Relaxed structures: V2W

In V2W, a fraction x of the V atoms was replaced by Nb. Every composition used one cell of 6 atoms with 4 of these sites, and the atoms and the lattice relaxed.

V2W (P-3m1), relaxed in HISS (our DFT code):
{"group": "P-3m1", "cell": {"a": 4.137, "c": 2.822}, "sites": [["V", "2d", "1/3", "2/3", 0.6675], ["W", "1a", 0, 0, 0]]}

V2W (P-3m1), relaxed in HSE06 (our DFT code):
{"group": "P-3m1", "cell": {"a": 4.187, "c": 2.764}, "sites": [["V", "2d", "1/3", "2/3", 0.3264], ["W", "1a", 0, 0, 0]]}

NbV3W2 (P3m1), relaxed in PBEsol (our DFT code):
{"group": "P3m1", "cell": {"a": 4.337, "c": 5.382}, "sites": [["Nb", "1b", "1/3", "2/3", 0.1669], ["V", "1b", "1/3", "2/3", 0.6647], ["V", "1c", "2/3", "1/3", 0.3413], ["V", "1c", "2/3", "1/3", 0.8279], ["W", "1a", 0, 0, 0.504], ["W", "1a", 0, 0, 0.9951]]}

NbV3W2 (P3m1), relaxed in TM (VASP):
{"group": "P3m1", "cell": {"a": 4.366, "c": 5.415}, "sites": [["Nb", "1b", "1/3", "2/3", 0.1674], ["V", "1b", "1/3", "2/3", 0.6655], ["V", "1c", "2/3", "1/3", 0.3383], ["V", "1c", "2/3", "1/3", 0.8306], ["W", "1a", 0, 0, 0.5032], ["W", "1a", 0, 0, 0.9951]]}

NbV3W2 (P3m1), relaxed in HSE06 (our DFT code):
{"group": "P3m1", "cell": {"a": 4.273, "c": 5.608}, "sites": [["Nb", "1b", "1/3", "2/3", 0.1668], ["V", "1b", "1/3", "2/3", 0.6646], ["V", "1c", "2/3", "1/3", 0.3438], ["V", "1c", "2/3", "1/3", 0.8296], ["W", "1a", 0, 0, 0.5033], ["W", "1a", 0, 0, 0.9919]]}

NbVW (P-3m1), relaxed in PBEsol (our DFT code):
{"group": "P-3m1", "cell": {"a": 4.429, "c": 5.418}, "sites": [["Nb", "2d", "1/3", "2/3", 0.1732], ["V", "2d", "1/3", "2/3", 0.6611], ["W", "1a", 0, 0, 0], ["W", "1b", 0, 0, 0.5]]}

NbVW (P-3m1), relaxed in TM (VASP):
{"group": "P-3m1", "cell": {"a": 4.452, "c": 5.456}, "sites": [["Nb", "2d", "1/3", "2/3", 0.1734], ["V", "2d", "1/3", "2/3", 0.6628], ["W", "1a", 0, 0, 0], ["W", "1b", 0, 0, 0.5]]}

NbVW (P-3m1), relaxed in HISS (our DFT code) (doubtful: it relaxed to a cell whose proportions differ from the given one's by over 8%):
{"group": "P-3m1", "cell": {"a": 4.323, "c": 5.758}, "sites": [["Nb", "2d", "1/3", "2/3", 0.172], ["V", "2d", "1/3", "2/3", 0.6587], ["W", "1a", 0, 0, 0], ["W", "1b", 0, 0, 0.5]]}

NbVW (P-3m1), relaxed in HSE06 (our DFT code):
{"group": "P-3m1", "cell": {"a": 4.363, "c": 5.654}, "sites": [["Nb", "2d", "1/3", "2/3", 0.1721], ["V", "2d", "1/3", "2/3", 0.6583], ["W", "1a", 0, 0, 0], ["W", "1b", 0, 0, 0.5]]}

Nb3VW2 (P3m1), relaxed in PBEsol (our DFT code):
{"group": "P3m1", "cell": {"a": 4.492, "c": 5.512}, "sites": [["Nb", "1a", 0, 0, 0.8325], ["Nb", "1c", "2/3", "1/3", 0.1712], ["Nb", "1c", "2/3", "1/3", 0.6625], ["V", "1a", 0, 0, 0.3338], ["W", "1b", "1/3", "2/3", 0.0039], ["W", "1b", "1/3", "2/3", 0.4961]]}

Nb3VW2 (P3m1), relaxed in TM (VASP):
{"group": "P3m1", "cell": {"a": 4.519, "c": 5.54}, "sites": [["Nb", "1a", 0, 0, 0.8328], ["Nb", "1c", "2/3", "1/3", 0.1708], ["Nb", "1c", "2/3", "1/3", 0.6626], ["V", "1a", 0, 0, 0.3354], ["W", "1b", "1/3", "2/3", 0.0029], ["W", "1b", "1/3", "2/3", 0.4956]]}

Nb3VW2 (P3m1), relaxed in HSE06 (our DFT code):
{"group": "P3m1", "cell": {"a": 4.437, "c": 5.73}, "sites": [["Nb", "1a", 0, 0, 0.8351], ["Nb", "1c", "2/3", "1/3", 0.1713], ["Nb", "1c", "2/3", "1/3", 0.6612], ["V", "1a", 0, 0, 0.3366], ["W", "1b", "1/3", "2/3", 0.0031], ["W", "1b", "1/3", "2/3", 0.4928]]}

Nb2W (P-3m1), relaxed in r2SCAN (our DFT code):
{"group": "P-3m1", "cell": {"a": 4.604, "c": 2.799}, "sites": [["Nb", "2d", "1/3", "2/3", 0.3336], ["W", "1a", 0, 0, 0]]}

Nb2W (P-3m1), relaxed in TM (VASP):
{"group": "P-3m1", "cell": {"a": 4.587, "c": 2.797}, "sites": [["Nb", "2d", "1/3", "2/3", 0.6657], ["W", "1a", 0, 0, 0]]}

Nb2W (P-3m1), relaxed in HISS (our DFT code):
{"group": "P-3m1", "cell": {"a": 4.584, "c": 2.795}, "sites": [["Nb", "2d", "1/3", "2/3", 0.3318], ["W", "1a", 0, 0, 0]]}

Nb2W (P-3m1), relaxed in HSE06 (our DFT code):
{"group": "P-3m1", "cell": {"a": 4.574, "c": 2.811}, "sites": [["Nb", "2d", "1/3", "2/3", 0.3325], ["W", "1a", 0, 0, 0]]}
